Relaxed structures: Sr2ZrSnO6

Biaxial strain was applied to Sr2ZrSnO6 in the (100) plane. Positive strain is tensile. The atoms and the rest of the lattice relaxed, so that the only stress is the imposed one.

Sr2ZrSnO6 (I4/m), -0.8% biaxial strain in the (100) plane, relaxed in PBEsol (VASP):
{"group": "C2/m", "cell": {"a": 8.082, "b": 8.192, "c": 5.674, "beta": 134.58}, "sites": [["O", "4g", 0, 0.249, 0], ["O", "4i", 0.195, 0, 0.8909], ["O", "4i", 0.1971, 0.5, 0.5031], ["Sn", "2a", 0, 0, 0], ["Sr", "4h", 0, 0.2497, 0.5], ["Zr", "2b", 0, 0.5, 0]]}

Sr2ZrSnO6 (I4/m), -1.6% biaxial strain in the (100) plane, relaxed in PBEsol (VASP):
{"group": "C2/m", "cell": {"a": 8.076, "b": 8.126, "c": 5.628, "beta": 134.16}, "sites": [["O", "4g", 0, 0.2489, 0], ["O", "4i", 0.1957, 0, 0.8912], ["O", "4i", 0.1978, 0.5, 0.5042], ["Sn", "2a", 0, 0, 0], ["Sr", "4h", 0, 0.2495, 0.5], ["Zr", "2b", 0, 0.5, 0]]}

Sr2ZrSnO6 (I4/m), -2.4% biaxial strain in the (100) plane, relaxed in PBEsol (VASP):
{"group": "C2/m", "cell": {"a": 8.071, "b": 8.06, "c": 5.583, "beta": 133.73}, "sites": [["O", "4g", 0, 0.2487, 0], ["O", "4i", 0.1964, 0, 0.8915], ["O", "4i", 0.1985, 0.5, 0.5053], ["Sn", "2a", 0, 0, 0], ["Sr", "4h", 0, 0.2492, 0.5], ["Zr", "2b", 0, 0.5, 0]]}

Sr2ZrSnO6 (I4/m), -2.4% biaxial strain in the (100) plane, other dimensions held, relaxed in PBEsol (VASP):
{"group": "C2/m", "cell": {"a": 7.993, "b": 8.06, "c": 5.583, "beta": 134.3}, "sites": [["O", "4g", 0, 0.2488, 0], ["O", "4i", 0.1932, 0, 0.4998], ["O", "4i", 0.1956, 0.5, 0.8868], ["Sn", "2a", 0, 0, 0], ["Sr", "4h", 0, 0.2496, 0.5], ["Zr", "2b", 0, 0.5, 0]]}
